Relaxed structures: Pd2Sb

In Pd2Sb, every Sb atom was replaced by P, Sn or Bi. Each began in the structure of Pd2Sb, and the atoms and the lattice relaxed within its symmetry.

Pd2Sb (Cmc21), relaxed in r2SCAN (our DFT code):
{"group": "Cmc2_1", "cell": {"a": 3.451, "b": 17.561, "c": 6.965}, "sites": [["Pd", "4a", 0, 0.0383, 0], ["Pd", "4a", 0, 0.1753, 0.6026], ["Pd", "4a", 0, 0.3299, 0.4491], ["Pd", "4a", 0, 0.4135, 0.8224], ["Sb", "4a", 0, 0.2049, 0.2231], ["Sb", "4a", 0, 0.4425, 0.1936]]}

Pd2Sb (Cmc21), relaxed in PBEsol (our DFT code):
{"group": "Cmc2_1", "cell": {"a": 3.382, "b": 17.517, "c": 6.937}, "sites": [["Pd", "4a", 0, 0.0389, 0.0017], ["Pd", "4a", 0, 0.1755, 0.6008], ["Pd", "4a", 0, 0.3304, 0.4478], ["Pd", "4a", 0, 0.4136, 0.8231], ["Sb", "4a", 0, 0.2055, 0.2237], ["Sb", "4a", 0, 0.4429, 0.1938]]}

Pd2Sb (Cmc21), relaxed in SOGGA (VASP):
{"group": "Cmc2_1", "cell": {"a": 3.341, "b": 17.489, "c": 6.926}, "sites": [["Pd", "4a", 0, 0.039, 0.0021], ["Pd", "4a", 0, 0.1757, 0.6], ["Pd", "4a", 0, 0.3303, 0.4471], ["Pd", "4a", 0, 0.4138, 0.8236], ["Sb", "4a", 0, 0.2057, 0.2241], ["Sb", "4a", 0, 0.4428, 0.194]]}

Pd2Sb (Cmc21), relaxed in r2SCAN+SOC (our DFT code):
{"group": "Cmc2_1", "cell": {"a": 3.452, "b": 17.56, "c": 6.963}, "sites": [["Pd", "4a", 0, 0.0383, 0], ["Pd", "4a", 0, 0.1753, 0.6027], ["Pd", "4a", 0, 0.3299, 0.4492], ["Pd", "4a", 0, 0.4135, 0.8224], ["Sb", "4a", 0, 0.2049, 0.2231], ["Sb", "4a", 0, 0.4425, 0.1936]]}

Pd2Sb (Cmc21), relaxed in HSE06 (our DFT code):
{"group": "Cmc2_1", "cell": {"a": 3.401, "b": 17.577, "c": 6.961}, "sites": [["Pd", "4a", 0, 0.0373, 0.9982], ["Pd", "4a", 0, 0.1756, 0.6023], ["Pd", "4a", 0, 0.3299, 0.4496], ["Pd", "4a", 0, 0.4138, 0.8228], ["Sb", "4a", 0, 0.2056, 0.2241], ["Sb", "4a", 0, 0.4421, 0.1939]]}

Pd2Sb (Cmc21), relaxed in HSEsol (our DFT code):
{"group": "Cmc2_1", "cell": {"a": 3.362, "b": 17.416, "c": 6.896}, "sites": [["Pd", "4a", 0, 0.0376, 0.9988], ["Pd", "4a", 0, 0.1756, 0.602], ["Pd", "4a", 0, 0.3301, 0.4492], ["Pd", "4a", 0, 0.4138, 0.8229], ["Sb", "4a", 0, 0.2057, 0.2241], ["Sb", "4a", 0, 0.4423, 0.1939]]}

Pd2P (Cmc21), relaxed in r2SCAN (our DFT code):
{"group": "Cmc2_1", "cell": {"a": 3.333, "b": 16.697, "c": 6.321}, "sites": [["P", "4a", 0, 0.1952, 0.2608], ["P", "4a", 0, 0.4429, 0.3108], ["Pd", "4a", 0, 0.0457, 0.5426], ["Pd", "4a", 0, 0.1574, 0.8842], ["Pd", "4a", 0, 0.3127, 0.0267], ["Pd", "4a", 0, 0.4193, 0.6839]]}

Pd2P (Cmc21), relaxed in HSE06 (our DFT code):
{"group": "Cmc2_1", "cell": {"a": 3.219, "b": 16.832, "c": 6.377}, "sites": [["P", "4a", 0, 0.1976, 0.2555], ["P", "4a", 0, 0.4443, 0.3169], ["Pd", "4a", 0, 0.0454, 0.5474], ["Pd", "4a", 0, 0.1583, 0.8827], ["Pd", "4a", 0, 0.3124, 0.0213], ["Pd", "4a", 0, 0.4185, 0.6854]]}

Pd2P (Cmc21), relaxed in HSEsol (our DFT code):
{"group": "Cmc2_1", "cell": {"a": 3.197, "b": 16.617, "c": 6.317}, "sites": [["P", "4a", 0, 0.1985, 0.2422], ["P", "4a", 0, 0.444, 0.1845], ["Pd", "4a", 0, 0.0451, 0.9559], ["Pd", "4a", 0, 0.1593, 0.6163], ["Pd", "4a", 0, 0.3136, 0.476], ["Pd", "4a", 0, 0.4185, 0.816]]}

Pd2Sn (Cmc21), relaxed in PBEsol (our DFT code):
{"group": "Cmc2_1", "cell": {"a": 3.158, "b": 17.789, "c": 7.169}, "sites": [["Pd", "4a", 0, 0.0392, 0.0036], ["Pd", "4a", 0, 0.1772, 0.5967], ["Pd", "4a", 0, 0.3297, 0.4436], ["Pd", "4a", 0, 0.4142, 0.8238], ["Sn", "4a", 0, 0.2052, 0.2303], ["Sn", "4a", 0, 0.4425, 0.1928]]}

Pd2Sn (Cmc21), relaxed in HSE06 (our DFT code):
{"group": "Cmc2_1", "cell": {"a": 3.224, "b": 17.754, "c": 7.183}, "sites": [["Pd", "4a", 0, 0.0377, 0.4994], ["Pd", "4a", 0, 0.1771, 0.901], ["Pd", "4a", 0, 0.3294, 0.0546], ["Pd", "4a", 0, 0.4134, 0.6767], ["Sn", "4a", 0, 0.2048, 0.2696], ["Sn", "4a", 0, 0.4426, 0.3078]]}

Pd2Sn (Cmc21), relaxed in HSEsol (our DFT code):
{"group": "Cmc2_1", "cell": {"a": 3.159, "b": 17.646, "c": 7.135}, "sites": [["Pd", "4a", 0, 0.0382, 0.0015], ["Pd", "4a", 0, 0.1773, 0.5982], ["Pd", "4a", 0, 0.3294, 0.4445], ["Pd", "4a", 0, 0.4138, 0.8236], ["Sn", "4a", 0, 0.2047, 0.2307], ["Sn", "4a", 0, 0.4425, 0.1924]]}

Pd2Bi (Cmc21), relaxed in PBEsol (our DFT code):
{"group": "Cmc2_1", "cell": {"a": 3.432, "b": 18.193, "c": 7.107}, "sites": [["Bi", "4a", 0, 0.2073, 0.2752], ["Bi", "4a", 0, 0.445, 0.3089], ["Pd", "4a", 0, 0.0444, 0.4921], ["Pd", "4a", 0, 0.1743, 0.8982], ["Pd", "4a", 0, 0.3323, 0.0547], ["Pd", "4a", 0, 0.4124, 0.68]]}

Pd2Bi (Cmc21), relaxed in SOGGA (VASP):
{"group": "Cmc2_1", "cell": {"a": 3.387, "b": 18.166, "c": 7.108}, "sites": [["Bi", "4a", 0, 0.2072, 0.2251], ["Bi", "4a", 0, 0.4448, 0.1917], ["Pd", "4a", 0, 0.0444, 0.0083], ["Pd", "4a", 0, 0.1746, 0.6005], ["Pd", "4a", 0, 0.3321, 0.4442], ["Pd", "4a", 0, 0.4129, 0.8211]]}

Pd2Bi (Cmc21), relaxed in r2SCAN+SOC (our DFT code):
{"group": "Cmc2_1", "cell": {"a": 3.526, "b": 18.207, "c": 7.123}, "sites": [["Bi", "4a", 0, 0.2067, 0.2248], ["Bi", "4a", 0, 0.4445, 0.1901], ["Pd", "4a", 0, 0.0437, 0.0055], ["Pd", "4a", 0, 0.1742, 0.6049], ["Pd", "4a", 0, 0.3321, 0.4479], ["Pd", "4a", 0, 0.4122, 0.8176]]}

Pd2Bi (Cmc21), relaxed in HSE06 (our DFT code):
{"group": "Cmc2_1", "cell": {"a": 3.463, "b": 18.163, "c": 7.165}, "sites": [["Bi", "4a", 0, 0.2059, 0.2746], ["Bi", "4a", 0, 0.4431, 0.3086], ["Pd", "4a", 0, 0.0416, 0.4965], ["Pd", "4a", 0, 0.1753, 0.8972], ["Pd", "4a", 0, 0.3313, 0.0525], ["Pd", "4a", 0, 0.4143, 0.6796]]}

Pd2Bi (Cmc21), relaxed in HSEsol (our DFT code):
{"group": "Cmc2_1", "cell": {"a": 3.422, "b": 17.979, "c": 7.086}, "sites": [["Bi", "4a", 0, 0.2061, 0.2253], ["Bi", "4a", 0, 0.4433, 0.1915], ["Pd", "4a", 0, 0.0419, 0.0042], ["Pd", "4a", 0, 0.1752, 0.6025], ["Pd", "4a", 0, 0.3314, 0.447], ["Pd", "4a", 0, 0.4142, 0.8204]]}

Pd2Bi (Cmc21), held on the lattice of Pd2Sb, relaxed in r2SCAN (our DFT code):
{"group": "Cmc2_1", "cell": {"a": 3.452, "b": 17.56, "c": 6.965}, "sites": [["Bi", "4a", 0, 0.2069, 0.2228], ["Bi", "4a", 0, 0.4451, 0.1913], ["Pd", "4a", 0, 0.0433, 0.0063], ["Pd", "4a", 0, 0.1741, 0.6034], ["Pd", "4a", 0, 0.3318, 0.4465], ["Pd", "4a", 0, 0.4114, 0.8206]]}

Pd2Bi (Cmc21), held on the lattice of Pd2Sb, relaxed in PBEsol (our DFT code):
{"group": "Cmc2_1", "cell": {"a": 3.382, "b": 17.517, "c": 6.937}, "sites": [["Bi", "4a", 0, 0.2073, 0.2232], ["Bi", "4a", 0, 0.4453, 0.1919], ["Pd", "4a", 0, 0.0438, 0.0075], ["Pd", "4a", 0, 0.1741, 0.6016], ["Pd", "4a", 0, 0.332, 0.445], ["Pd", "4a", 0, 0.4117, 0.8217]]}

Pd2Bi (Cmc21), held on the lattice of Pd2Sb, relaxed in HSE06 (our DFT code):
{"group": "Cmc2_1", "cell": {"a": 3.402, "b": 17.578, "c": 6.961}, "sites": [["Bi", "4a", 0, 0.2066, 0.2239], ["Bi", "4a", 0, 0.4441, 0.192], ["Pd", "4a", 0, 0.0419, 0.0047], ["Pd", "4a", 0, 0.1747, 0.6026], ["Pd", "4a", 0, 0.3314, 0.4464], ["Pd", "4a", 0, 0.4129, 0.8212]]}

Pd2Bi (Cmc21), held on the lattice of Pd2Sb, relaxed in HSEsol (our DFT code):
{"group": "Cmc2_1", "cell": {"a": 3.363, "b": 17.417, "c": 6.896}, "sites": [["Bi", "4a", 0, 0.2068, 0.2762], ["Bi", "4a", 0, 0.4442, 0.3079], ["Pd", "4a", 0, 0.042, 0.4949], ["Pd", "4a", 0, 0.1747, 0.8977], ["Pd", "4a", 0, 0.3315, 0.054], ["Pd", "4a", 0, 0.4128, 0.6786]]}
